Crystal record: GaIn4As5 (Cm)

GaIn4As5 was built from GaAl4As5 (Cm; itself made from AlAs by substitution) by replacing Al by In.

The geometry is from r2SCAN (our DFT code, 500 eV cutoff) under symmetry constraints. Values from PBEsol (VASP) and the machine-learned potential PET-OMAD-S follow a separate relaxation.

Computing times, on virtual CPUs of a shared Intel Xeon (Granite Rapids) server
Method | k-points | One run
r2SCAN (our DFT code) | 6×6×6 | 2.8 min on 4 CPUs
r2SCAN (VASP) | 6×6×6 | not given
PBEsol (VASP) | 6×6×6 | not given
PET-OMAD-S | n/a | under 1 s on 1 CPU
One run is the wall time to compute the 10-atom cell from scratch, at fixed geometry with those k-points, plus any analysis of its bands, orbitals and charges, which differs between methods.

data_GaIn4As5
_symmetry_space_group_name_H-M 'Cm'
_symmetry_Int_Tables_number 8
_cell_length_a 14.11
_cell_length_b 4.256
_cell_length_c 10.429
_cell_angle_alpha 90
_cell_angle_beta 119.43
_cell_angle_gamma 90
loop_
_atom_site_label
_atom_site_fract_x
_atom_site_fract_y
_atom_site_fract_z
In1 0.9968 0 0.9973
In2 0.7965 0 0.1908
In3 0.6021 0 0.4086
In4 0.404 0 0.6034
Ga1 0.2001 0 0.799
As1 0.7899 0 0.9325
As2 0.5977 0 0.1529
As3 0.3975 0 0.3465
As4 0.204 0 0.5654
As5 0.0113 0 0.7537

Band gap (eV): r2SCAN gives 0.16, PBEsol gives 0.00
Formation energy (eV/atom): r2SCAN gives −0.394, PBEsol gives −0.210, PET-OMAD-S gives −0.212
Volume per atom (Å³): r2SCAN gives 27.27, PBEsol gives 27.06, PET-OMAD-S gives 27.09
Bulk modulus (GPa): PET-OMAD-S gives 54

The r2SCAN gap is so narrow that the bands may be crossed or inverted. The tight-binding model GFN1-xTB has no result, as it failed a test of convergence.

The measured band gap is 0.54 eV at 12 K (Bergstrom, 2010; the middle of 3 reports; on samples of about this composition whose sites are disordered), while r2SCAN gives 0.16 eV.

At 0 K, PET-OMAD-S finds no imaginary vibration in a supercell of 80 atoms.